Relaxed structures: MnGe2

In MnGe2, one Ge atom in 16 was replaced by Ga, Sb or Bi. All runs used one cell of 24 atoms, in which the atoms and the lattice relaxed.

Ga substituting for Ge in MnGe2 (I4/mcm), 1 in 16, spin-polarized, relaxed in PBEsol:
{"group": "Imm2", "cell": {"a": 8.303, "b": 9.876, "c": 8.275}, "sites": [["Ga", "2b", 0, 0.5, 0.1672], ["Ge", "2a", 0, 0, 0.1572], ["Ge", "2a", 0, 0, 0.8456], ["Ge", "2b", 0, 0.5, 0.8329], ["Ge", "4c", 0.1582, 0.5, 0.4981], ["Ge", "4c", 0.1598, 0, 0.5012], ["Ge", "4d", 0, 0.2499, 0.6553], ["Ge", "4d", 0, 0.2524, 0.3415], ["Ge", "8e", 0.1564, 0.2534, 0.0007], ["Mn", "8e", 0.246, 0.1261, 0.7513], ["Mn", "8e", 0.2493, 0.125, 0.2492]]}

Sb substituting for Ge in MnGe2 (I4/mcm), 1 in 16, spin-polarized, relaxed in PBEsol:
{"group": "Imm2", "cell": {"a": 8.336, "b": 9.94, "c": 8.322}, "sites": [["Ge", "2a", 0, 0, 0.1566], ["Ge", "2a", 0, 0, 0.8438], ["Ge", "2b", 0, 0.5, 0.8276], ["Ge", "4c", 0.1542, 0, 0.4997], ["Ge", "4c", 0.158, 0.5, 0.5001], ["Ge", "4d", 0, 0.2456, 0.3476], ["Ge", "4d", 0, 0.2495, 0.6575], ["Ge", "8e", 0.1575, 0.2469, 0.0007], ["Mn", "8e", 0.2466, 0.1267, 0.7513], ["Mn", "8e", 0.2496, 0.1249, 0.2509], ["Sb", "2b", 0, 0.5, 0.1503]]}

Bi substituting for Ge in MnGe2 (I4/mcm), 1 in 16, spin-polarized, relaxed in PBEsol:
{"group": "Imm2", "cell": {"a": 8.394, "b": 9.976, "c": 8.343}, "sites": [["Bi", "2b", 0, 0.5, 0.1463], ["Ge", "2a", 0, 0, 0.1577], ["Ge", "2a", 0, 0, 0.845], ["Ge", "2b", 0, 0.5, 0.8156], ["Ge", "4c", 0.153, 0, 0.5], ["Ge", "4c", 0.1594, 0.5, 0.4989], ["Ge", "4d", 0, 0.2447, 0.3491], ["Ge", "4d", 0, 0.2495, 0.6579], ["Ge", "8e", 0.1582, 0.246, 0.0016], ["Mn", "8e", 0.2424, 0.1279, 0.7531], ["Mn", "8e", 0.249, 0.1248, 0.2512]]}
